Crystal record: Ti3SiGe4 (P-43m)

Ti3SiGe4 was derived from SiGe (F-43m) by replacing 75% of the Si by Sn in an ordered pattern, then replacing Sn by Ti.

Method
The DFT code relaxed the cell in PBE, with the DFT code's soft PAW datasets, plane waves to 420 eV, Gaussian smearing of 0.1 eV. A copy was also relaxed with the machine-learned potential PET-OMat-S.

Computing times, on virtual CPUs of a shared Intel Xeon (Granite Rapids) server
Method | k-points | One run
PBE | 6×6×6 | 56 s on 1 CPU
PET-OMat-S | n/a | under 1 s on 1 CPU
One run is the wall time to compute the 8-atom cell from scratch, at fixed geometry with those k-points, plus any analysis of its bands, orbitals and charges, which differs between methods.

A machine-learned potential finds that this structure, once disturbed, distorts and gains at least 674 meV per atom.

Properties
Formation energy (eV/atom): PBE gives 0.434, PET-OMat-S gives 0.420
Volume per atom (Å³): PBE gives 24.64, PET-OMat-S gives 24.52
Highest TO phonon at Γ (cm⁻¹): PBE gives 291, PET-OMat-S gives 309

It has no band gap in PBE.

Stability
At 0 K, PBE finds it unstable against strain. In PBE it is unstable against its elements.

Structure
The crystal is cubic (P-43m). Its primitive cell in extended XYZ format, in Å:
8
Lattice="-5.8198 0 0 0 0 -5.8198 0 -5.8198 0" pbc="T T T"
Ti 0 0 0
Ti 0 -2.91 -2.91
Ti -2.91 0 -2.91
Si -2.91 -2.91 0
Ge -4.316 -4.316 -4.414
Ge -4.316 -1.504 -1.406
Ge -1.504 -1.504 -4.414
Ge -1.504 -4.316 -1.406

Ti has 4 Ge at 2.55 Å; Si has 4 Ge at 2.43 Å.